Relaxed structures: NaLiNb2O6

In NaLiNb2O6, every Na atom was replaced by H or K. Each began in the structure of NaLiNb2O6, and the atoms and the lattice relaxed within its symmetry.

NaLiNb2O6 (R3), relaxed in PBE (VASP):
{"group": "R3", "cell": {"a": 5.393, "c": 14.005}, "sites": [["Li", "3a", 0, 0, 0.2113], ["Na", "3a", 0, 0, 0.7365], ["Nb", "3a", 0, 0, 0.5011], ["Nb", "3a", 0, 0, 0.9974], ["O", "9b", 0.0018, 0.3977, 0.267], ["O", "9b", 0.0092, 0.5815, 0.7697]]}
